Relaxed structures: Fe3Al2

Films of Fe3Al2 with (100) faces were cut to different thicknesses. Each has the bulk's composition, and bare surfaces. The in-plane lattice was held at the bulk's, and all atoms relaxed.

The (100) surface of Fe3Al2 (Fdd2), 4.3 Å film, spin-polarized, relaxed in PBEsol (doubtful: the cell's symmetry or starting geometry may have kept it from a lower structure):
10
Lattice="4.6051 0 0 -2.3026 6.1295 0 0 0 15.7517" pbc="T T F"
Al 2.193 2.295 6.405
Al -0.293 3.834 6.406
Fe -0.109 1.238 6.975
Fe 2.009 4.892 6.976
Fe 2.102 0 7.318
Fe 0.95 3.065 8.434
Fe 3.16 1.827 8.775
Fe -1.26 4.303 8.776
Al 0.858 0.769 9.346
Al 1.042 5.36 9.346

The (100) surface of Fe3Al2 (Fdd2), 6.4 Å film, spin-polarized, relaxed in PBEsol (doubtful: the cells may differ in a second way, such as a distortion that only some of them made, so their differences needn't come from the stated change):
15
Lattice="4.6051 0 0 -2.3026 6.1295 0 0 0 17.8915" pbc="T T F"
Al 2.016 1.752 6.571
Al -0.271 3.092 6.775
Fe 4.277 0.488 6.874
Fe 2.069 4.285 7.009
Fe -0.301 5.483 7.003
Fe 3.418 1.842 8.836
Al 1.1 0.657 8.893
Fe 1.148 3.065 8.946
Al 1.1 5.472 8.998
Fe -1.187 4.287 9.056
Fe 4.304 0.646 10.889
Fe 2.069 1.844 10.882
Fe -0.328 5.642 11.017
Al -0.271 3.038 11.117
Al 2.016 4.377 11.32
